Relaxed structures: TeSe

In TeSe, one Te atom in 18 (site 2 of 2) was replaced by P, Sb or I. All runs used one cell of 36 atoms, in which the atoms and the lattice relaxed.

TeSe (C2), relaxed in PBE:
{"group": "C2", "cell": {"a": 13.48, "b": 4.437, "c": 7.862, "beta": 125.29}, "sites": [["Se", "2a", 0, 0.5632, 0], ["Se", "4c", 0.166, 0.7202, 0.7774], ["Te", "2b", 0, 0.0982, 0.5], ["Te", "4c", 0.1659, 0.1991, 0.2959]]}

P substituting for Te (site 2 of 2) in TeSe (C2), 1 in 18, relaxed in PBE:
36
Lattice="-6.6625 4.0044 5.4602 -6.5453 -3.8207 -5.4361 0.0917 -7.8302 10.9021" pbc="T T T"
Se -7.058 -2.904 -1.747
Se -4.907 -0.859 -0.008
Se -9.404 -0.735 0
Te -7.126 -4.757 0.127
Se -9.971 -3.791 1.849
Te -7.655 0.112 1.794
Te -3.262 0.062 1.833
Te -7.494 -7.679 1.857
Te -12.03 0.224 1.877
Se -5.546 -3.698 2.119
Se -4.754 -6.878 3.632
Se -9.248 -6.835 3.631
Te -11.52 -2.766 3.609
Te -2.652 -2.799 3.647
Se -5.038 0.823 3.618
Se -9.3 1.026 3.633
P -6.934 -2.811 3.717
Se -7.059 -4.509 5.29
Te -5.201 -1.193 5.322
Se -2.602 -4.733 5.442
Te -4.899 -8.801 5.452
Se -11.461 -4.632 5.484
Te -9.411 -0.872 5.454
Se -7.195 3.154 5.5
Se -3.256 -7.774 7.268
Se -7.702 -7.708 7.282
Te -5.365 -3.856 7.257
Te -9.726 -3.733 7.258
Se -7.736 0.12 7.282
Te -4.924 -6.789 9.061
Te -0.52 -6.823 9.071
Te -9.349 -6.667 9.063
Se -7.032 -2.983 9.075
Te -7.172 -4.937 10.926
Te -2.784 -4.926 10.902
Se -5.541 -3.872 12.755

Sb substituting for Te (site 2 of 2) in TeSe (C2), 1 in 18, relaxed in PBE:
36
Lattice="-6.5967 3.9929 5.5458 -6.5259 -3.9779 -5.4732 -0.0529 -7.8655 10.965" pbc="T T T"
Se -7.078 -3.076 -1.829
Te -7.192 -4.942 0.042
Se -4.918 -0.905 -0.029
Se -9.273 -0.872 0.063
Te -3.207 -0.041 1.792
Te -7.617 -7.882 1.863
Se -5.609 -3.9 1.891
Te -11.94 0.066 1.909
Te -7.548 0.063 1.863
Se -9.51 -3.725 2.268
Te -2.74 -2.908 3.626
Se -4.906 0.743 3.648
Se -9.363 -7.077 3.667
Se -4.911 -6.992 3.687
Sb -7.274 -2.786 3.688
Se -9.211 0.931 3.722
Te -11.406 -2.834 3.786
Te -5.03 -1.235 5.366
Te -5.006 -8.925 5.484
Se -7.27 -4.799 5.492
Se -2.7 -4.811 5.463
Se -7.062 3.123 5.538
Se -11.473 -4.732 5.602
Te -9.341 -0.92 5.603
Se -7.813 -7.942 7.335
Se -3.4 -7.882 7.314
Te -5.528 -3.956 7.255
Te -9.784 -3.86 7.425
Se -7.614 0.034 7.382
Te -5.049 -6.87 9.107
Te -0.635 -6.85 9.109
Te -9.392 -6.872 9.162
Se -7.102 -3.029 9.16
Te -2.903 -5.008 10.973
Te -7.225 -4.936 11.001
Se -5.609 -3.897 12.839

I substituting for Te (site 2 of 2) in TeSe (C2), 1 in 18, relaxed in PBE:
36
Lattice="-6.5047 4.0323 5.5298 -6.5373 -4.0314 -5.5462 0.0087 -7.9866 11.0383" pbc="T T T"
Se -7.041 -3.196 -1.889
Te -6.904 -5.117 -0.107
Se -9.199 -0.761 0.016
Se -4.95 -0.78 0.016
Se -4.968 -4.168 1.408
Se -9.866 -4.128 1.73
Te -11.878 0.019 1.768
Te -7.479 -8.015 1.851
Te -3.226 0.015 1.852
Te -7.561 0.161 1.856
I -6.965 -3.022 3.41
Te -11.411 -3.02 3.589
Se -9.145 -7.138 3.706
Se -4.877 -7.123 3.656
Te -2.748 -2.925 3.723
Se -4.861 0.866 3.728
Se -9.264 0.993 3.704
Te -4.963 -8.972 5.502
Se -11.312 -4.858 5.48
Te -4.972 -1.082 5.526
Te -9.259 -0.972 5.525
Se -7.047 3.193 5.505
Se -2.671 -4.812 5.559
Se -7.139 -5.129 5.83
Te -9.589 -4.023 7.336
Se -7.72 -8.066 7.402
Se -3.393 -7.935 7.372
Te -5.499 -4.051 7.431
Se -7.637 0.093 7.396
Te -9.326 -6.898 9.172
Te -5.004 -6.865 9.215
Te -0.617 -6.916 9.19
Se -7.117 -3.108 9.274
Te -7.195 -5.049 11.127
Te -2.781 -5.007 11.068
Se -5.547 -3.966 12.901
